Relaxed structures: Zn3SSe2

Films of Zn3SSe2 with (010) faces were cut to different thicknesses. Each has the bulk's composition, and bare surfaces. Indices refer to the conventional cell of the ordered crystal (Cc). On the cubic axes of the simpler crystal in which S and Se aren't told apart, (010) is of the type {110}. The in-plane lattice was held at the bulk's, and all atoms relaxed.

The (010) surface of Zn3SSe2 (Cc), 5.9 Å film, relaxed in HSE06:
12
Lattice="6.8644 0.0003 0 -2.2851 6.4757 0 0 0 17.0587" pbc="T T F"
Se 0.052 2.471 6.344
S 2.381 5.681 6.51
Zn 6.693 0.158 6.903
Zn 2.159 3.453 6.903
Se 3.608 2.384 8.529
Zn -0.901 3.146 8.538
Se -0.967 5.621 8.529
Zn 1.389 6.384 8.521
Zn 6.734 0.215 10.155
Zn 2.119 3.395 10.155
S 0.092 2.443 10.549
Se 2.341 5.71 10.714

The (010) surface of Zn3SSe2 (Cc), 5.9 Å film, relaxed in PBEsol:
12
Lattice="6.7815 -0.0005 0 -2.2583 6.3976 0 0 0 17.0587" pbc="T T F"
Se 0.043 2.447 6.355
S 2.343 5.618 6.509
Zn 6.602 0.161 6.953
Zn 2.124 3.419 6.953
Se 3.579 2.344 8.529
Zn -0.869 3.093 8.542
Se -0.941 5.543 8.529
Zn 1.393 6.291 8.517
Zn 6.644 0.22 10.106
Zn 2.082 3.36 10.106
S 0.081 2.42 10.55
Se 2.304 5.646 10.703

The (010) surface of Zn3SSe2 (Cc), 5.9 Å film, relaxed in r2SCAN:
12
Lattice="6.8208 -0.0005 0 -2.2714 6.4356 0 0 0 17.0587" pbc="T T F"
Se 0.051 2.456 6.349
S 2.363 5.647 6.517
Zn 6.644 0.161 6.931
Zn 2.139 3.436 6.931
Se 3.591 2.364 8.529
Zn -0.887 3.12 8.536
Se -0.955 5.582 8.529
Zn 1.388 6.338 8.523
Zn 6.685 0.218 10.128
Zn 2.098 3.379 10.128
S 0.089 2.429 10.542
Se 2.326 5.673 10.71

The (010) surface of Zn3SSe2 (Cc), 11.8 Å film, relaxed in HSE06:
24
Lattice="6.8644 0.0003 0 -2.2851 6.4757 0 0 0 22.9357" pbc="T T F"
Se 0.017 2.501 6.329
S 2.343 5.703 6.405
Zn 6.616 0.198 6.922
Zn 2.101 3.508 6.95
Zn 1.282 6.459 8.324
Se 3.544 2.429 8.549
Zn -0.976 3.201 8.455
Se -1.033 5.667 8.509
Se 2.383 5.675 10.433
Zn 0.106 0.077 10.523
S 0.102 2.44 10.457
Zn 2.351 3.201 10.594
Zn -1.082 3.201 12.341
Zn 3.538 0.077 12.413
S 3.534 2.44 12.478
Se -1.05 5.674 12.503
Se 0.112 2.429 14.386
Se 2.4 5.667 14.427
Zn 2.456 3.201 14.48
Zn -2.151 6.459 14.612
Zn 3.184 0.198 16.014
Zn 5.533 3.508 15.985
S -1.09 5.703 16.531
Se 3.449 2.501 16.606

The (010) surface of Zn3SSe2 (Cc), 11.8 Å film, relaxed in PBEsol:
24
Lattice="6.7815 -0.0005 0 -2.2583 6.3976 0 0 0 22.9357" pbc="T T F"
Se 0.008 2.478 6.374
S 2.306 5.639 6.438
Zn 6.521 0.204 7.005
Zn 2.062 3.477 7.033
Zn 1.276 6.373 8.352
Zn -0.953 3.155 8.494
Se 3.508 2.395 8.591
Se -1.014 5.594 8.551
Se 2.355 5.603 10.44
Zn 0.108 0.078 10.536
S 0.104 2.409 10.469
Zn 2.322 3.158 10.608
Zn -1.068 3.158 12.328
Zn 3.499 0.077 12.4
S 3.495 2.409 12.467
Se -1.035 5.603 12.496
Se 0.117 2.395 14.344
Zn 2.438 3.155 14.441
Se 2.376 5.594 14.385
Zn -2.115 6.373 14.583
Zn 3.13 0.204 15.931
Zn 5.453 3.477 15.903
S -1.085 5.639 16.498
Se 3.398 2.478 16.561

The (010) surface of Zn3SSe2 (Cc), 11.8 Å film, relaxed in r2SCAN:
24
Lattice="6.8208 -0.0005 0 -2.2714 6.4356 0 0 0 22.9357" pbc="T T F"
Se 0.015 2.487 6.355
S 2.325 5.669 6.428
Zn 6.565 0.202 6.965
Zn 2.079 3.493 6.994
Zn 1.278 6.415 8.343
Zn -0.965 3.178 8.475
Se -1.024 5.63 8.527
Se 3.524 2.412 8.569
Se 2.369 5.637 10.44
Zn 0.108 0.077 10.527
S 0.102 2.424 10.464
Zn 2.336 3.178 10.601
Zn -1.074 3.179 12.335
Zn 3.518 0.077 12.408
S 3.513 2.424 12.472
Se -1.042 5.638 12.495
Se 0.113 2.412 14.367
Se 2.386 5.63 14.409
Zn 2.445 3.178 14.461
Zn -2.133 6.415 14.593
Zn 5.489 3.492 15.942
Zn 3.155 0.202 15.97
S -1.086 5.669 16.508
Se 3.425 2.487 16.581

The (010) surface of Zn3SSe2 (Cc), 17.6 Å film, relaxed in HSE06:
36
Lattice="6.8644 0.0003 0 -2.2851 6.4757 0 0 0 28.8126" pbc="T T F"
Se -0.006 2.516 6.293
S 2.321 5.72 6.377
Zn 6.598 0.212 6.885
Zn 2.079 3.522 6.904
Zn 1.265 6.47 8.304
Zn -0.994 3.214 8.424
Se 3.526 2.443 8.497
Se -1.051 5.68 8.47
S 0.079 2.455 10.427
Se 2.36 5.691 10.419
Zn 0.084 0.093 10.477
Zn 2.328 3.216 10.53
Zn -1.098 3.21 12.33
Zn 3.526 0.089 12.423
S 3.521 2.448 12.403
Se -1.056 5.68 12.446
Zn 2.406 3.237 14.322
Se 0.078 2.453 14.372
Se 2.367 5.691 14.441
Zn -2.169 6.475 14.49
Se 3.519 2.443 16.366
Zn -1.049 3.327 16.389
S -1.054 5.686 16.41
Zn 1.191 6.448 16.482
Zn 2.374 3.331 18.336
Zn -2.247 6.454 18.283
Se 0.071 2.453 18.394
S 2.369 5.693 18.385
Se 3.523 2.443 20.342
Se -1.049 5.68 20.315
Zn 1.295 6.452 20.389
Zn -1.024 3.232 20.509
Zn 6.654 0.284 21.909
Zn 2.023 3.45 21.928
S 0.031 2.482 22.435
Se 2.283 5.754 22.52

The (010) surface of Zn3SSe2 (Cc), 17.6 Å film, relaxed in PBEsol:
36
Lattice="6.7815 -0.0005 0 -2.2583 6.3976 0 0 0 28.8126" pbc="T T F"
Se -0.017 2.493 6.375
S 2.283 5.657 6.448
Zn 6.502 0.219 7.004
Zn 2.04 3.491 7.023
Zn 1.259 6.384 8.371
Zn -0.971 3.168 8.5
Se -1.033 5.607 8.547
Se 3.489 2.408 8.574
Zn 0.086 0.094 10.525
S 0.081 2.424 10.477
Se 2.333 5.62 10.465
Zn 2.3 3.173 10.578
Zn 3.485 0.09 12.447
S 3.481 2.417 12.426
Zn -1.087 3.168 12.352
Se -1.042 5.61 12.473
Zn 2.379 3.196 14.318
Se 0.077 2.423 14.371
Se 2.339 5.622 14.442
Zn -2.141 6.395 14.495
Se 3.477 2.41 16.339
Zn -1.035 3.289 16.365
S -1.039 5.617 16.387
Zn 1.175 6.367 16.46
Zn -2.22 6.372 18.235
Se 0.071 2.421 18.348
Zn 2.348 3.293 18.288
S 2.343 5.623 18.336
Se -1.031 5.607 20.238
Se 3.486 2.408 20.265
Zn 1.29 6.367 20.312
Zn -1.002 3.186 20.441
Zn 6.559 0.292 21.79
Zn 1.982 3.418 21.809
S 0.021 2.459 22.364
Se 2.245 5.692 22.438

The (010) surface of Zn3SSe2 (Cc), 17.6 Å film, relaxed in r2SCAN:
36
Lattice="6.8208 -0.0005 0 -2.2714 6.4356 0 0 0 28.8126" pbc="T T F"
Se -0.009 2.502 6.338
S 2.302 5.687 6.42
Zn 6.546 0.217 6.947
Zn 2.056 3.507 6.966
Zn 1.261 6.426 8.342
Se 3.505 2.425 8.535
Zn -0.984 3.191 8.462
Se -1.043 5.644 8.508
Se 2.346 5.654 10.446
Zn 0.085 0.093 10.501
S 0.08 2.439 10.452
Zn 2.313 3.194 10.554
Zn -1.092 3.189 12.341
Zn 3.504 0.09 12.438
S 3.5 2.432 12.415
Se -1.049 5.644 12.46
Zn 2.392 3.215 14.32
Se 0.078 2.437 14.37
Se 2.352 5.655 14.442
Zn -2.154 6.433 14.492
Se 3.497 2.426 16.353
Zn -1.042 3.308 16.375
S -1.047 5.65 16.398
Zn 1.183 6.406 16.471
Zn 2.36 3.311 18.311
Zn -2.233 6.412 18.258
Se 0.071 2.437 18.367
S 2.355 5.656 18.36
Se 3.503 2.425 20.304
Se -1.041 5.643 20.278
Zn 1.291 6.409 20.35
Zn -1.014 3.209 20.47
Zn 6.602 0.289 21.846
Zn 2 3.435 21.865
S 0.027 2.469 22.392
Se 2.266 5.719 22.475
